Relaxed structures: Sn2Si9C

One point defect at a time was put into Sn2Si9C: Si vacancy (site 1 of 9); Sn vacancy (next to 4 Si). The perfect cell has 36 atoms. Its lattice was held, and the atoms relaxed.

Sn2Si9C (P3m1), relaxed in r2SCAN (our DFT code):
{"group": "P3m1", "cell": {"a": 3.841, "c": 19.229}, "sites": [["C", "1b", "1/3", "2/3", 0.4755], ["Si", "1b", "1/3", "2/3", 0.0179], ["Si", "1b", "1/3", "2/3", 0.1413], ["Si", "1b", "1/3", "2/3", 0.3769], ["Si", "1b", "1/3", "2/3", 0.6887], ["Si", "1b", "1/3", "2/3", 0.8122], ["Si", "1c", "2/3", "1/3", 0.1818], ["Si", "1c", "2/3", "1/3", 0.6481], ["Si", "1c", "2/3", "1/3", 0.8534], ["Si", "1c", "2/3", "1/3", 0.9767], ["Sn", "1c", "2/3", "1/3", 0.316], ["Sn", "1c", "2/3", "1/3", 0.5116]]}

Sn2Si9C (P3m1), relaxed in PBEsol (our DFT code):
{"group": "P3m1", "cell": {"a": 3.829, "c": 19.175}, "sites": [["C", "1c", "2/3", "1/3", 0.4762], ["Si", "1b", "1/3", "2/3", 0.1812], ["Si", "1b", "1/3", "2/3", 0.6482], ["Si", "1b", "1/3", "2/3", 0.8532], ["Si", "1b", "1/3", "2/3", 0.9766], ["Si", "1c", "2/3", "1/3", 0.0175], ["Si", "1c", "2/3", "1/3", 0.1408], ["Si", "1c", "2/3", "1/3", 0.3777], ["Si", "1c", "2/3", "1/3", 0.6888], ["Si", "1c", "2/3", "1/3", 0.8123], ["Sn", "1b", "1/3", "2/3", 0.3155], ["Sn", "1b", "1/3", "2/3", 0.512]]}

Sn2Si9C (P3m1), relaxed in r2SCAN+SOC (our DFT code):
{"group": "P3m1", "cell": {"a": 3.841, "c": 19.226}, "sites": [["C", "1c", "2/3", "1/3", 0.4754], ["Si", "1b", "1/3", "2/3", 0.1818], ["Si", "1b", "1/3", "2/3", 0.648], ["Si", "1b", "1/3", "2/3", 0.8533], ["Si", "1b", "1/3", "2/3", 0.9767], ["Si", "1c", "2/3", "1/3", 0.0179], ["Si", "1c", "2/3", "1/3", 0.1413], ["Si", "1c", "2/3", "1/3", 0.3769], ["Si", "1c", "2/3", "1/3", 0.6887], ["Si", "1c", "2/3", "1/3", 0.8122], ["Sn", "1b", "1/3", "2/3", 0.3161], ["Sn", "1b", "1/3", "2/3", 0.5117]]}

Sn2Si9C (P3m1), relaxed in LDA (CP2K):
{"group": "P3m1", "cell": {"a": 3.793, "c": 18.983}, "sites": [["C", "1c", "2/3", "1/3", 0.4756], ["Si", "1b", "1/3", "2/3", 0.1823], ["Si", "1b", "1/3", "2/3", 0.6473], ["Si", "1b", "1/3", "2/3", 0.8532], ["Si", "1b", "1/3", "2/3", 0.9768], ["Si", "1c", "2/3", "1/3", 0.018], ["Si", "1c", "2/3", "1/3", 0.1416], ["Si", "1c", "2/3", "1/3", 0.3766], ["Si", "1c", "2/3", "1/3", 0.6883], ["Si", "1c", "2/3", "1/3", 0.8119], ["Sn", "1b", "1/3", "2/3", 0.3164], ["Sn", "1b", "1/3", "2/3", 0.512]]}

A neutral Sn vacancy (next to 4 Si) in Sn2Si9C (P3m1), 36-atom cell, relaxed in r2SCAN (our DFT code):
{"group": "P31m", "cell": {"a": 6.653, "c": 19.229}, "sites": [["C", "3c", 0, 0.6807, 0.4704], ["Si", "1a", 0, 0, 0.1991], ["Si", "1a", 0, 0, 0.652], ["Si", "1a", 0, 0, 0.8528], ["Si", "1a", 0, 0, 0.9766], ["Si", "2b", "1/3", "2/3", 0.1803], ["Si", "2b", "1/3", "2/3", 0.6441], ["Si", "2b", "1/3", "2/3", 0.8549], ["Si", "2b", "1/3", "2/3", 0.9786], ["Si", "3c", 0, 0.6626, 0.688], ["Si", "3c", 0, 0.6646, 0.8122], ["Si", "3c", 0, 0.6685, 0.0203], ["Si", "3c", 0, 0.6799, 0.1445], ["Si", "3c", 0, 0.7528, 0.3744], ["Sn", "1a", 0, 0, 0.5177], ["Sn", "2b", "1/3", "2/3", 0.3159], ["Sn", "2b", "1/3", "2/3", 0.5048]]}

A neutral Sn vacancy (next to 4 Si) in Sn2Si9C (P3m1), 36-atom cell, relaxed in PBEsol (our DFT code):
{"group": "P31m", "cell": {"a": 6.632, "c": 19.175}, "sites": [["C", "3c", 0, 0.6817, 0.4694], ["Si", "1a", 0, 0, 0.2045], ["Si", "1a", 0, 0, 0.6522], ["Si", "1a", 0, 0, 0.8521], ["Si", "1a", 0, 0, 0.9761], ["Si", "2b", "1/3", "2/3", 0.1803], ["Si", "2b", "1/3", "2/3", 0.6426], ["Si", "2b", "1/3", "2/3", 0.8556], ["Si", "2b", "1/3", "2/3", 0.9797], ["Si", "3c", 0, 0.6614, 0.6876], ["Si", "3c", 0, 0.6637, 0.812], ["Si", "3c", 0, 0.6701, 0.0213], ["Si", "3c", 0, 0.6835, 0.1458], ["Si", "3c", 0, 0.7596, 0.3733], ["Sn", "1a", 0, 0, 0.5175], ["Sn", "2b", "1/3", "2/3", 0.316], ["Sn", "2b", "1/3", "2/3", 0.5028]]}

A neutral Sn vacancy (next to 4 Si) in Sn2Si9C (P3m1), 36-atom cell, relaxed in r2SCAN+SOC (our DFT code):
{"group": "P31m", "cell": {"a": 6.653, "c": 19.226}, "sites": [["C", "3c", 0, 0.6807, 0.4704], ["Si", "1a", 0, 0, 0.1991], ["Si", "1a", 0, 0, 0.652], ["Si", "1a", 0, 0, 0.8528], ["Si", "1a", 0, 0, 0.9767], ["Si", "2b", "1/3", "2/3", 0.1803], ["Si", "2b", "1/3", "2/3", 0.6441], ["Si", "2b", "1/3", "2/3", 0.8549], ["Si", "2b", "1/3", "2/3", 0.9787], ["Si", "3c", 0, 0.6626, 0.688], ["Si", "3c", 0, 0.6646, 0.8122], ["Si", "3c", 0, 0.6685, 0.0203], ["Si", "3c", 0, 0.6799, 0.1445], ["Si", "3c", 0, 0.7527, 0.3744], ["Sn", "1a", 0, 0, 0.5176], ["Sn", "2b", "1/3", "2/3", 0.3159], ["Sn", "2b", "1/3", "2/3", 0.5048]]}

A neutral Sn vacancy (next to 4 Si) in Sn2Si9C (P3m1), 36-atom cell, relaxed in LDA (CP2K):
{"group": "P31m", "cell": {"a": 6.569, "c": 18.983}, "sites": [["C", "3c", 0, 0.6815, 0.4696], ["Si", "1a", 0, 0, 0.205], ["Si", "1a", 0, 0, 0.6514], ["Si", "1a", 0, 0, 0.8522], ["Si", "1a", 0, 0, 0.9763], ["Si", "2b", "1/3", "2/3", 0.1809], ["Si", "2b", "1/3", "2/3", 0.6422], ["Si", "2b", "1/3", "2/3", 0.8553], ["Si", "2b", "1/3", "2/3", 0.9796], ["Si", "3c", 0, 0.6616, 0.6872], ["Si", "3c", 0, 0.6639, 0.8117], ["Si", "3c", 0, 0.6698, 0.0215], ["Si", "3c", 0, 0.6837, 0.1461], ["Si", "3c", 0, 0.7548, 0.3729], ["Sn", "1a", 0, 0, 0.5176], ["Sn", "2b", "1/3", "2/3", 0.3159], ["Sn", "2b", "1/3", "2/3", 0.5035]]}
